Relaxed structures: Mg2LaSi2

The amount of As in Mg2LaSi2 was varied, by putting it in place of one Si atom in cells of 60, 40 and 25 atoms. In each cell the atoms and the lattice relaxed.

Mg2LaSi2 (I4/mmm), relaxed in r2SCAN:
{"group": "I4/mmm", "cell": {"a": 4.338, "c": 11.488}, "sites": [["La", "2a", 0, 0, 0], ["Mg", "4d", 0, 0.5, 0.25], ["Si", "4e", 0, 0, 0.395]]}

Mg2LaSi2 (I4/mmm), relaxed in PBEsol:
{"group": "I4/mmm", "cell": {"a": 4.286, "c": 11.468}, "sites": [["La", "2a", 0, 0, 0], ["Mg", "4d", 0, 0.5, 0.25], ["Si", "4e", 0, 0, 0.3961]]}

Mg2LaSi2 (I4/mmm), relaxed in HSE06:
{"group": "I4/mmm", "cell": {"a": 4.325, "c": 11.477}, "sites": [["La", "2a", 0, 0, 0], ["Mg", "4d", 0, 0.5, 0.25], ["Si", "4e", 0, 0, 0.3953]]}

Mg2LaSi2 (I4/mmm), relaxed in HSE03:
{"group": "I4/mmm", "cell": {"a": 4.327, "c": 11.487}, "sites": [["La", "2a", 0, 0, 0], ["Mg", "4d", 0, 0.5, 0.25], ["Si", "4e", 0, 0, 0.3954]]}

As substituting for Si in Mg2LaSi2 (I4/mmm), 4.17% As, relaxed in r2SCAN:
{"group": "Imm2", "cell": {"a": 12.281, "b": 18.413, "c": 11.487}, "sites": [["As", "2b", 0, 0.5, 0.8638], ["La", "2a", 0, 0, 0.7498], ["La", "2b", 0, 0.5, 0.252], ["La", "4c", 0.2498, 0, 0.2487], ["La", "4d", 0, 0.1662, 0.2497], ["La", "4d", 0, 0.3334, 0.7487], ["La", "8e", 0.2493, 0.1672, 0.7503], ["Mg", "8e", 0.1246, 0.0831, 0.4996], ["Mg", "8e", 0.1248, 0.0833, 0.9995], ["Mg", "8e", 0.1248, 0.2498, 0], ["Mg", "8e", 0.1253, 0.4163, 0.4979], ["Mg", "8e", 0.1258, 0.2493, 0.4997], ["Mg", "8e", 0.1268, 0.4156, 0.0051], ["Si", "2a", 0, 0, 0.1436], ["Si", "2a", 0, 0, 0.3542], ["Si", "2b", 0, 0.5, 0.6365], ["Si", "4c", 0.2485, 0, 0.6448], ["Si", "4c", 0.2494, 0, 0.8547], ["Si", "4d", 0, 0.1669, 0.8548], ["Si", "4d", 0, 0.1669, 0.6443], ["Si", "4d", 0, 0.3318, 0.3551], ["Si", "4d", 0, 0.3325, 0.1452], ["Si", "8e", 0.2482, 0.3345, 0.8555], ["Si", "8e", 0.2497, 0.3337, 0.6445]]}

As substituting for Si in Mg2LaSi2 (I4/mmm), 4.17% As, relaxed in PBEsol:
{"group": "Imm2", "cell": {"a": 12.129, "b": 18.194, "c": 11.473}, "sites": [["As", "2b", 0, 0.5, 0.858], ["La", "2a", 0, 0, 0.7499], ["La", "2b", 0, 0.5, 0.2511], ["La", "4c", 0.2496, 0, 0.2488], ["La", "4d", 0, 0.1663, 0.2498], ["La", "4d", 0, 0.3331, 0.7489], ["La", "8e", 0.2495, 0.1671, 0.7503], ["Mg", "8e", 0.1246, 0.0831, 0.4995], ["Mg", "8e", 0.1248, 0.2498, 0.9999], ["Mg", "8e", 0.1249, 0.0833, 0.9997], ["Mg", "8e", 0.1255, 0.4162, 0.4984], ["Mg", "8e", 0.1256, 0.2494, 0.5], ["Mg", "8e", 0.1265, 0.4158, 0.0043], ["Si", "2a", 0, 0, 0.145], ["Si", "2a", 0, 0, 0.3528], ["Si", "2b", 0, 0.5, 0.6393], ["Si", "4c", 0.2486, 0, 0.6461], ["Si", "4c", 0.2497, 0, 0.8537], ["Si", "4d", 0, 0.1667, 0.8536], ["Si", "4d", 0, 0.1667, 0.6457], ["Si", "4d", 0, 0.3321, 0.3541], ["Si", "4d", 0, 0.3328, 0.1464], ["Si", "8e", 0.2484, 0.3343, 0.8543], ["Si", "8e", 0.25, 0.1665, 0.146]]}

As substituting for Si in Mg2LaSi2 (I4/mmm), 4.17% As, relaxed in HSE06:
{"group": "Imm2", "cell": {"a": 12.251, "b": 18.363, "c": 11.466}, "sites": [["As", "2a", 0, 0, 0.1398], ["La", "2a", 0, 0, 0.7483], ["La", "2b", 0, 0.5, 0.2501], ["La", "4c", 0.2491, 0.5, 0.7513], ["La", "4d", 0, 0.1672, 0.2512], ["La", "4d", 0, 0.3337, 0.7503], ["La", "8e", 0.2494, 0.3329, 0.2496], ["Mg", "8e", 0.1246, 0.4169, 0.5005], ["Mg", "8e", 0.1248, 0.2502, 0], ["Mg", "8e", 0.1249, 0.4167, 0.0004], ["Mg", "8e", 0.1254, 0.0838, 0.5017], ["Mg", "8e", 0.1258, 0.2507, 0.5001], ["Mg", "8e", 0.1267, 0.0843, 0.9954], ["Si", "2a", 0, 0, 0.3617], ["Si", "2b", 0, 0.5, 0.6462], ["Si", "2b", 0, 0.5, 0.8563], ["Si", "4c", 0.2487, 0.5, 0.355], ["Si", "4c", 0.2497, 0.5, 0.1455], ["Si", "4d", 0, 0.1673, 0.8546], ["Si", "4d", 0, 0.168, 0.645], ["Si", "4d", 0, 0.3332, 0.3553], ["Si", "4d", 0, 0.3333, 0.1454], ["Si", "8e", 0.2483, 0.1655, 0.1448], ["Si", "8e", 0.2499, 0.1664, 0.3551]]}

As substituting for Si in Mg2LaSi2 (I4/mmm), 4.17% As, relaxed in HSE03:
{"group": "Imm2", "cell": {"a": 12.255, "b": 18.372, "c": 11.477}, "sites": [["As", "2b", 0, 0.5, 0.8602], ["La", "2a", 0, 0, 0.7499], ["La", "2b", 0, 0.5, 0.2516], ["La", "4c", 0.2492, 0, 0.2487], ["La", "4d", 0, 0.1663, 0.2497], ["La", "4d", 0, 0.3328, 0.7488], ["La", "8e", 0.2494, 0.1671, 0.7504], ["Mg", "8e", 0.1246, 0.0831, 0.4995], ["Mg", "8e", 0.1248, 0.2498, 0.9999], ["Mg", "8e", 0.1249, 0.0833, 0.9996], ["Mg", "8e", 0.1254, 0.4162, 0.4983], ["Mg", "8e", 0.1257, 0.2493, 0.4999], ["Mg", "8e", 0.1267, 0.4157, 0.0046], ["Si", "2a", 0, 0, 0.1439], ["Si", "2a", 0, 0, 0.3537], ["Si", "2b", 0, 0.5, 0.6384], ["Si", "4c", 0.2487, 0, 0.6451], ["Si", "4c", 0.2497, 0, 0.8545], ["Si", "4d", 0, 0.1667, 0.8545], ["Si", "4d", 0, 0.1668, 0.6447], ["Si", "4d", 0, 0.332, 0.3549], ["Si", "4d", 0, 0.3327, 0.1455], ["Si", "8e", 0.2483, 0.3345, 0.8551], ["Si", "8e", 0.2499, 0.3335, 0.645]]}

As substituting for Si in Mg2LaSi2 (I4/mmm), 6.25% As, relaxed in r2SCAN:
{"group": "P4mm", "cell": {"a": 8.675, "c": 11.508}, "sites": [["As", "1b", 0.5, 0.5, 0.1137], ["La", "1a", 0, 0, 0.4996], ["La", "1b", 0.5, 0.5, 0.5018], ["La", "2c", 0, 0.5, 0.5008], ["La", "4d", 0.25, 0.25, 0.9985], ["Mg", "4e", 0, 0.2488, 0.2489], ["Mg", "4e", 0, 0.2501, 0.7496], ["Mg", "4f", 0.2455, 0.5, 0.2546], ["Mg", "4f", 0.2494, 0.5, 0.7486], ["Si", "1a", 0, 0, 0.1028], ["Si", "1a", 0, 0, 0.8931], ["Si", "1b", 0.5, 0.5, 0.888], ["Si", "2c", 0, 0.5, 0.1054], ["Si", "2c", 0, 0.5, 0.8946], ["Si", "4d", 0.2488, 0.2488, 0.3947], ["Si", "4d", 0.2496, 0.2496, 0.6048]]}

As substituting for Si in Mg2LaSi2 (I4/mmm), 6.25% As, relaxed in PBEsol:
{"group": "P4mm", "cell": {"a": 8.556, "c": 11.53}, "sites": [["As", "1b", 0.5, 0.5, 0.1077], ["La", "1a", 0, 0, 0.4998], ["La", "1b", 0.5, 0.5, 0.5009], ["La", "2c", 0, 0.5, 0.5008], ["La", "4d", 0.2499, 0.2499, 0.9988], ["Mg", "4e", 0, 0.2489, 0.249], ["Mg", "4e", 0, 0.25, 0.7499], ["Mg", "4f", 0.2463, 0.5, 0.2539], ["Mg", "4f", 0.2491, 0.5, 0.7491], ["Si", "1a", 0, 0, 0.1015], ["Si", "1a", 0, 0, 0.8948], ["Si", "1b", 0.5, 0.5, 0.8902], ["Si", "2c", 0, 0.5, 0.104], ["Si", "2c", 0, 0.5, 0.8965], ["Si", "4d", 0.2489, 0.2489, 0.3966], ["Si", "4d", 0.2497, 0.2497, 0.6034]]}

As substituting for Si in Mg2LaSi2 (I4/mmm), 6.25% As, relaxed in HSE06:
{"group": "P4mm", "cell": {"a": 8.65, "c": 11.492}, "sites": [["As", "1b", 0.5, 0.5, 0.1109], ["La", "1a", 0, 0, 0.4998], ["La", "1b", 0.5, 0.5, 0.5017], ["La", "2c", 0, 0.5, 0.5008], ["La", "4d", 0.2496, 0.2496, 0.9986], ["Mg", "4e", 0, 0.2488, 0.2489], ["Mg", "4e", 0, 0.2501, 0.7496], ["Mg", "4f", 0.2457, 0.5, 0.2546], ["Mg", "4f", 0.2495, 0.5, 0.7488], ["Si", "1a", 0, 0, 0.1025], ["Si", "1a", 0, 0, 0.8933], ["Si", "1b", 0.5, 0.5, 0.8892], ["Si", "2c", 0, 0.5, 0.1052], ["Si", "2c", 0, 0.5, 0.8951], ["Si", "4d", 0.2487, 0.2487, 0.3951], ["Si", "4d", 0.2496, 0.2496, 0.6046]]}

As substituting for Si in Mg2LaSi2 (I4/mmm), 6.25% As, relaxed in HSE03:
{"group": "P4mm", "cell": {"a": 8.651, "c": 11.51}, "sites": [["As", "1b", 0.5, 0.5, 0.1107], ["La", "1a", 0, 0, 0.4998], ["La", "1b", 0.5, 0.5, 0.5015], ["La", "2c", 0, 0.5, 0.5008], ["La", "4d", 0.2497, 0.2497, 0.9986], ["Mg", "4e", 0, 0.2488, 0.2489], ["Mg", "4e", 0, 0.2501, 0.7497], ["Mg", "4f", 0.2457, 0.5, 0.2544], ["Mg", "4f", 0.2494, 0.5, 0.7489], ["Si", "1a", 0, 0, 0.1024], ["Si", "1a", 0, 0, 0.8935], ["Si", "1b", 0.5, 0.5, 0.8893], ["Si", "2c", 0, 0.5, 0.105], ["Si", "2c", 0, 0.5, 0.8952], ["Si", "4d", 0.2488, 0.2488, 0.3953], ["Si", "4d", 0.2496, 0.2496, 0.6044]]}

As substituting for Si in Mg2LaSi2 (I4/mmm), 10% As, relaxed in r2SCAN:
{"group": "I4", "cell": {"a": 9.692, "c": 11.537}, "sites": [["As", "2a", 0, 0, 0.8133], ["La", "2a", 0, 0, 0.2013], ["La", "8c", 0.0995, 0.7005, 0.6989], ["Mg", "4b", 0, 0.5, 0.449], ["Mg", "8c", 0.0987, 0.2009, 0.4475], ["Mg", "8c", 0.1014, 0.2024, 0.9547], ["Si", "2a", 0, 0, 0.5869], ["Si", "8c", 0.1004, 0.6981, 0.0947], ["Si", "8c", 0.1029, 0.6983, 0.3043]]}

As substituting for Si in Mg2LaSi2 (I4/mmm), 10% As, relaxed in PBEsol:
{"group": "I4", "cell": {"a": 9.573, "c": 11.522}, "sites": [["As", "2a", 0, 0, 0.8073], ["La", "2a", 0, 0, 0.2006], ["La", "8c", 0.0997, 0.7002, 0.6992], ["Mg", "4b", 0, 0.5, 0.4493], ["Mg", "8c", 0.0991, 0.2011, 0.448], ["Mg", "8c", 0.1011, 0.202, 0.9541], ["Si", "2a", 0, 0, 0.5894], ["Si", "8c", 0.1004, 0.6985, 0.0962], ["Si", "8c", 0.1024, 0.6987, 0.3034]]}

As substituting for Si in Mg2LaSi2 (I4/mmm), 10% As, relaxed in HSE06:
{"group": "I4", "cell": {"a": 9.671, "c": 11.504}, "sites": [["As", "2a", 0, 0, 0.8103], ["La", "2a", 0, 0, 0.2011], ["La", "8c", 0.0996, 0.6998, 0.6991], ["Mg", "4b", 0, 0.5, 0.4491], ["Mg", "8c", 0.0987, 0.2009, 0.4479], ["Mg", "8c", 0.1014, 0.2022, 0.9545], ["Si", "2a", 0, 0, 0.5885], ["Si", "8c", 0.1003, 0.6983, 0.0948], ["Si", "8c", 0.103, 0.6985, 0.3042]]}

As substituting for Si in Mg2LaSi2 (I4/mmm), 10% As, relaxed in HSE03:
{"group": "I4", "cell": {"a": 9.673, "c": 11.517}, "sites": [["As", "2a", 0, 0, 0.8102], ["La", "2a", 0, 0, 0.201], ["La", "8c", 0.0997, 0.6998, 0.6991], ["Mg", "4b", 0, 0.5, 0.4491], ["Mg", "8c", 0.0988, 0.201, 0.4479], ["Mg", "8c", 0.1014, 0.2022, 0.9544], ["Si", "2a", 0, 0, 0.5885], ["Si", "8c", 0.1003, 0.6983, 0.095], ["Si", "8c", 0.1028, 0.6985, 0.3041]]}
